Relaxed structures: Ba4Mg2CuAuSn4

In Ba4Mg2CuAuSn4, every Cu atom was replaced by Pd, Ag or Pt. Each began in the structure of Ba4Mg2CuAuSn4, and the atoms and the lattice relaxed within its symmetry.

Ba4Mg2CuAuSn4 (Imm2), relaxed in r2SCAN (our DFT code):
{"group": "Imm2", "cell": {"a": 4.78, "b": 20.078, "c": 8.332}, "sites": [["Au", "2b", 0, 0.5, 0.6628], ["Ba", "4d", 0, 0.1156, 0.0023], ["Ba", "4d", 0, 0.38, 0.9985], ["Cu", "2a", 0, 0, 0.6693], ["Mg", "4d", 0, 0.2511, 0.3338], ["Sn", "2a", 0, 0, 0.347], ["Sn", "2b", 0, 0.5, 0.32], ["Sn", "4d", 0, 0.2502, 0.6659]]}

Ba4Mg2CuAuSn4 (Imm2), relaxed in PBEsol (our DFT code):
{"group": "Imm2", "cell": {"a": 4.786, "b": 19.016, "c": 8.325}, "sites": [["Au", "2b", 0, 0.5, 0.3369], ["Ba", "4d", 0, 0.1163, 0.997], ["Ba", "4d", 0, 0.3794, 0.0028], ["Cu", "2a", 0, 0, 0.3309], ["Mg", "4d", 0, 0.2522, 0.6661], ["Sn", "2a", 0, 0, 0.6539], ["Sn", "2b", 0, 0.5, 0.679], ["Sn", "4d", 0, 0.2483, 0.3339]]}

Ba4Mg2CuAuSn4 (Imm2), relaxed in SOGGA11 (VASP):
{"group": "Imm2", "cell": {"a": 4.857, "b": 21.107, "c": 8.443}, "sites": [["Au", "2b", 0, 0.5, 0.3355], ["Ba", "4d", 0, 0.1152, 0.9981], ["Ba", "4d", 0, 0.3821, 0.0009], ["Cu", "2a", 0, 0, 0.3321], ["Mg", "4d", 0, 0.2507, 0.6667], ["Sn", "2a", 0, 0, 0.6592], ["Sn", "2b", 0, 0.5, 0.6742], ["Sn", "4d", 0, 0.2503, 0.3339]]}

Ba4Mg2CuAuSn4 (Imm2), relaxed in r2SCAN+SOC (our DFT code):
{"group": "Imm2", "cell": {"a": 4.776, "b": 20.122, "c": 8.305}, "sites": [["Au", "2b", 0, 0.5, 0.3366], ["Ba", "4d", 0, 0.1156, 0.9974], ["Ba", "4d", 0, 0.3804, 0.0019], ["Cu", "2a", 0, 0, 0.3307], ["Mg", "4d", 0, 0.2512, 0.6666], ["Sn", "2a", 0, 0, 0.6546], ["Sn", "2b", 0, 0.5, 0.6785], ["Sn", "4d", 0, 0.25, 0.3339]]}

Ba4Mg2CuAuSn4 (Imm2), relaxed in HSE06 (our DFT code):
{"group": "Imm2", "cell": {"a": 4.79, "b": 20.045, "c": 8.363}, "sites": [["Au", "2b", 0, 0.5, 0.6625], ["Ba", "4d", 0, 0.1172, 0.0018], ["Ba", "4d", 0, 0.3799, 0.9989], ["Cu", "2a", 0, 0, 0.6696], ["Mg", "4d", 0, 0.251, 0.3343], ["Sn", "2a", 0, 0, 0.3428], ["Sn", "2b", 0, 0.5, 0.3235], ["Sn", "4d", 0, 0.2498, 0.6659]]}

Ba4Mg2CuAuSn4 (Imm2), relaxed in HSE12s (our DFT code):
{"group": "Imm2", "cell": {"a": 4.808, "b": 19.891, "c": 8.399}, "sites": [["Au", "2b", 0, 0.5, 0.3373], ["Ba", "4d", 0, 0.1181, 0.9979], ["Ba", "4d", 0, 0.3795, 0.0015], ["Cu", "2a", 0, 0, 0.3309], ["Mg", "4d", 0, 0.251, 0.6654], ["Sn", "2a", 0, 0, 0.6593], ["Sn", "2b", 0, 0.5, 0.6747], ["Sn", "4d", 0, 0.2493, 0.3341]]}

Ba4Mg2PdAuSn4 (Imm2), relaxed in PBEsol (our DFT code) (doubtful: two programs disagree under PBEsol):
{"group": "Imm2", "cell": {"a": 4.8, "b": 19.04, "c": 8.319}, "sites": [["Au", "2b", 0, 0.5, 0.3349], ["Ba", "4d", 0, 0.1165, 0.0032], ["Ba", "4d", 0, 0.381, 0.9975], ["Mg", "4d", 0, 0.2477, 0.6665], ["Pd", "2a", 0, 0, 0.3294], ["Sn", "2a", 0, 0, 0.6577], ["Sn", "2b", 0, 0.5, 0.6754], ["Sn", "4d", 0, 0.2523, 0.334]]}

Ba4Mg2PdAuSn4 (Imm2), relaxed in HSE06 (our DFT code):
{"group": "Imm2", "cell": {"a": 4.766, "b": 20.157, "c": 8.367}, "sites": [["Au", "2b", 0, 0.5, 0.3372], ["Ba", "4d", 0, 0.1187, 0.0017], ["Ba", "4d", 0, 0.3795, 0.998], ["Mg", "4d", 0, 0.249, 0.6651], ["Pd", "2a", 0, 0, 0.3308], ["Sn", "2a", 0, 0, 0.6578], ["Sn", "2b", 0, 0.5, 0.6752], ["Sn", "4d", 0, 0.2513, 0.3346]]}

Ba4Mg2PdAuSn4 (Imm2), relaxed in HSE12s (our DFT code):
{"group": "Imm2", "cell": {"a": 4.771, "b": 20.135, "c": 8.376}, "sites": [["Au", "2b", 0, 0.5, 0.6629], ["Ba", "4d", 0, 0.1189, 0.9981], ["Ba", "4d", 0, 0.3796, 0.0024], ["Mg", "4d", 0, 0.249, 0.3349], ["Pd", "2a", 0, 0, 0.6685], ["Sn", "2a", 0, 0, 0.3419], ["Sn", "2b", 0, 0.5, 0.3252], ["Sn", "4d", 0, 0.2513, 0.6654]]}

Ba4Mg2AgAuSn4 (Imm2), relaxed in PBEsol (our DFT code) (doubtful: it relaxed to a cell whose proportions differ from the given one's by over 8%):
{"group": "Imm2", "cell": {"a": 4.893, "b": 18.442, "c": 8.463}, "sites": [["Ag", "2a", 0, 0, 0.668], ["Au", "2b", 0, 0.5, 0.666], ["Ba", "4d", 0, 0.1194, 0.005], ["Ba", "4d", 0, 0.3801, 0.9947], ["Mg", "4d", 0, 0.2534, 0.3332], ["Sn", "2a", 0, 0, 0.3321], ["Sn", "2b", 0, 0.5, 0.3352], ["Sn", "4d", 0, 0.2459, 0.6665]]}

Ba4Mg2AgAuSn4 (Imm2), relaxed in HSE06 (our DFT code):
{"group": "Imm2", "cell": {"a": 4.87, "b": 19.607, "c": 8.496}, "sites": [["Ag", "2a", 0, 0, 0.3335], ["Au", "2b", 0, 0.5, 0.3344], ["Ba", "4d", 0, 0.1203, 0.9962], ["Ba", "4d", 0, 0.3798, 0.0036], ["Mg", "4d", 0, 0.2517, 0.6655], ["Sn", "2a", 0, 0, 0.6706], ["Sn", "2b", 0, 0.5, 0.6626], ["Sn", "4d", 0, 0.2479, 0.3342]]}

Ba4Mg2AgAuSn4 (Imm2), relaxed in HSE12s (our DFT code):
{"group": "Imm2", "cell": {"a": 4.888, "b": 19.516, "c": 8.511}, "sites": [["Ag", "2a", 0, 0, 0.3334], ["Au", "2b", 0, 0.5, 0.3341], ["Ba", "4d", 0, 0.1205, 0.9962], ["Ba", "4d", 0, 0.3797, 0.0038], ["Mg", "4d", 0, 0.2518, 0.6657], ["Sn", "2a", 0, 0, 0.6709], ["Sn", "2b", 0, 0.5, 0.6621], ["Sn", "4d", 0, 0.2476, 0.3341]]}

Ba4Mg2PtAuSn4 (Imm2), relaxed in PBEsol (our DFT code):
{"group": "Imm2", "cell": {"a": 4.788, "b": 19.315, "c": 8.236}, "sites": [["Au", "2b", 0, 0.5, 0.6675], ["Ba", "4d", 0, 0.1155, 0.9936], ["Ba", "4d", 0, 0.3811, 0.0035], ["Mg", "4d", 0, 0.2462, 0.3319], ["Pt", "2a", 0, 0, 0.6744], ["Sn", "2a", 0, 0, 0.3463], ["Sn", "2b", 0, 0.5, 0.3229], ["Sn", "4d", 0, 0.2539, 0.6655]]}

Ba4Mg2PtAuSn4 (Imm2), relaxed in SOGGA11 (VASP):
{"group": "Imm2", "cell": {"a": 4.879, "b": 21.109, "c": 8.311}, "sites": [["Au", "2b", 0, 0.5, 0.6699], ["Ba", "4d", 0, 0.1132, 0.9931], ["Ba", "4d", 0, 0.3823, 0.001], ["Mg", "4d", 0, 0.2482, 0.3304], ["Pt", "2a", 0, 0, 0.6784], ["Sn", "2a", 0, 0, 0.3506], ["Sn", "2b", 0, 0.5, 0.3193], ["Sn", "4d", 0, 0.2531, 0.6664]]}

Ba4Mg2PtAuSn4 (Imm2), relaxed in r2SCAN+SOC (our DFT code):
{"group": "Imm2", "cell": {"a": 4.807, "b": 20.128, "c": 8.238}, "sites": [["Au", "2b", 0, 0.5, 0.6674], ["Ba", "4d", 0, 0.1148, 0.996], ["Ba", "4d", 0, 0.381, 0.0007], ["Mg", "4d", 0, 0.2482, 0.3312], ["Pt", "2a", 0, 0, 0.6763], ["Sn", "2a", 0, 0, 0.3479], ["Sn", "2b", 0, 0.5, 0.321], ["Sn", "4d", 0, 0.2521, 0.6659]]}

Ba4Mg2PtAuSn4 (Imm2), relaxed in HSE06 (our DFT code):
{"group": "Imm2", "cell": {"a": 4.842, "b": 20.084, "c": 8.226}, "sites": [["Au", "2b", 0, 0.5, 0.3317], ["Ba", "4d", 0, 0.1156, 0.0049], ["Ba", "4d", 0, 0.379, 0.0011], ["Mg", "4d", 0, 0.2478, 0.6698], ["Pt", "2a", 0, 0, 0.3179], ["Sn", "2a", 0, 0, 0.6468], ["Sn", "2b", 0, 0.5, 0.6837], ["Sn", "4d", 0, 0.2525, 0.3342]]}

Ba4Mg2PtAuSn4 (Imm2), relaxed in HSE12s (our DFT code):
{"group": "Imm2", "cell": {"a": 4.842, "b": 20.088, "c": 8.233}, "sites": [["Au", "2b", 0, 0.5, 0.3318], ["Ba", "4d", 0, 0.1157, 0.0051], ["Ba", "4d", 0, 0.379, 0.0006], ["Mg", "4d", 0, 0.2478, 0.6696], ["Pt", "2a", 0, 0, 0.3187], ["Sn", "2a", 0, 0, 0.6468], ["Sn", "2b", 0, 0.5, 0.6839], ["Sn", "4d", 0, 0.2526, 0.3342]]}
